Crystal record: Au3InSn (P2/m)

This crystal was built from Au3InBi (P2/m; itself made from Au3In2 by substitution) by replacing Bi by Sn.

VASP relaxed the cell in PBEsol, with PBE PAW potentials (In_d, Sn_d, Au), a 450 eV cutoff, Gaussian smearing of 0.1 eV.

Computing times, on virtual CPUs of a shared server
Method | k-points | One run
PBEsol (VASP) | 5×7×4 | 2.8 min on 2 CPUs
One run is the wall time to compute the 10-atom cell from scratch, at fixed geometry with those k-points, plus any analysis of its bands, orbitals and charges, which differs between methods.

A machine-learned potential finds that this structure, once disturbed, distorts and gains at least 16 meV per atom. The density of states is a broadened average over interpolated bands, and can be 20% or more from the value at the Fermi level itself.

Method | Formation energy (eV/atom) | Volume per atom (Å³) | Density of states at E_F (states/eV per atom)
PBEsol | −0.142 | 21.20 | 0.30

It has no band gap in PBEsol. Local-orbital PBE in the program SIESTA disagrees on the volume per atom, giving 22.90 Å³. The machine-learned potential PET-MAD-S 1.6 has no result, as it relaxes the parent to another structure.

Monoclinic, P2/m (No. 10), with a = 5.771 Å, b = 4.736 Å, c = 7.761 Å, β = 91.9°
In 2n (0.687, 1/2, 0.181)
Au 2n (0.196, 1/2, 0.158), 1a (0, 0, 0), 2m (0.197, 0, 0.652), 1f (0, 1/2, 1/2)
Sn 2m (0.318, 0, 0.313)